Relaxed structures: Mn4Pd3Ni

In Mn4Pd3Ni, a fraction x of the Mn atoms was replaced by Fe. Every composition used one cell of 16 atoms with 8 of these sites, and the atoms and the lattice relaxed.

Mn4Pd3Ni (Fmmm), spin-polarized, relaxed in PBEsol:
{"group": "Fmmm", "cell": {"a": 5.751, "b": 5.757, "c": 13.329}, "sites": [["Mn", "16j", 0.25, 0.25, 0.1208], ["Ni", "4b", 0, 0, 0.5], ["Pd", "4a", 0, 0, 0], ["Pd", "8i", 0, 0, 0.2506]]}

Mn4Pd3Ni (Fmmm), spin-polarized, relaxed in r2SCAN:
{"group": "Fmmm", "cell": {"a": 5.942, "b": 5.945, "c": 13.073}, "sites": [["Mn", "16j", 0.25, 0.25, 0.121], ["Ni", "4b", 0, 0, 0.5], ["Pd", "4a", 0, 0, 0], ["Pd", "8i", 0, 0, 0.2517]]}

Mn7FePd6Ni2 (C2), spin-polarized, not the ground state, relaxed in r2SCAN (doubtful: it relaxed to a cell whose proportions differ from the given one's by over 8%):
{"group": "C2", "cell": {"a": 5.917, "b": 13.126, "c": 5.911, "beta": 90.08}, "sites": [["Fe", "2a", 0, 0.871, 0], ["Mn", "2a", 0, 0.1299, 0], ["Mn", "2a", 0, 0.3714, 0], ["Mn", "2a", 0, 0.627, 0], ["Mn", "2b", 0, 0.1304, 0.5], ["Mn", "2b", 0, 0.3705, 0.5], ["Mn", "2b", 0, 0.6279, 0.5], ["Mn", "2b", 0, 0.871, 0.5], ["Ni", "4c", 0.2437, 0.7526, 0.2442], ["Pd", "4c", 0.2461, 0.0001, 0.7526], ["Pd", "4c", 0.2464, 0.7509, 0.7529], ["Pd", "4c", 0.2472, 0.9969, 0.2484]]}

Mn2Fe2Pd3Ni (F222), spin-polarized, relaxed in PBEsol:
{"group": "F222", "cell": {"a": 5.405, "b": 5.406, "c": 14.383}, "sites": [["Fe", "8h", 0.25, 0.25, 0.1201], ["Mn", "8h", 0.25, 0.25, 0.6221], ["Ni", "4b", 0, 0, 0.5], ["Pd", "4a", 0, 0, 0], ["Pd", "8g", 0, 0, 0.25]]}

Mn2Fe2Pd3Ni (F222), spin-polarized, relaxed in r2SCAN:
{"group": "F222", "cell": {"a": 5.595, "b": 5.597, "c": 14.149}, "sites": [["Fe", "8h", 0.25, 0.25, 0.6199], ["Mn", "8h", 0.25, 0.25, 0.1226], ["Ni", "4b", 0, 0, 0.5], ["Pd", "4a", 0, 0, 0], ["Pd", "8g", 0, 0, 0.2497]]}

MnFe7Pd6Ni2 (C2), spin-polarized, relaxed in r2SCAN:
{"group": "C2", "cell": {"a": 5.365, "b": 14.732, "c": 5.366, "beta": 90.07}, "sites": [["Fe", "2a", 0, 0.1282, 0], ["Fe", "2a", 0, 0.3714, 0], ["Fe", "2a", 0, 0.6287, 0], ["Fe", "2a", 0, 0.872, 0], ["Fe", "2b", 0, 0.1288, 0.5], ["Fe", "2b", 0, 0.3723, 0.5], ["Fe", "2b", 0, 0.8705, 0.5], ["Mn", "2b", 0, 0.6286, 0.5], ["Ni", "4c", 0.2483, 0.2502, 0.7516], ["Pd", "4c", 0.2487, 0.2503, 0.2487], ["Pd", "4c", 0.2491, 0.0002, 0.2493], ["Pd", "4c", 0.2493, 0.999, 0.7505]]}

Fe4Pd3Ni (I4/mmm), spin-polarized, relaxed in r2SCAN:
{"group": "I4/mmm", "cell": {"a": 3.757, "c": 14.843}, "sites": [["Fe", "8g", 0, 0.5, 0.1216], ["Ni", "2b", 0, 0, 0.5], ["Pd", "2a", 0, 0, 0], ["Pd", "4e", 0, 0, 0.2493]]}
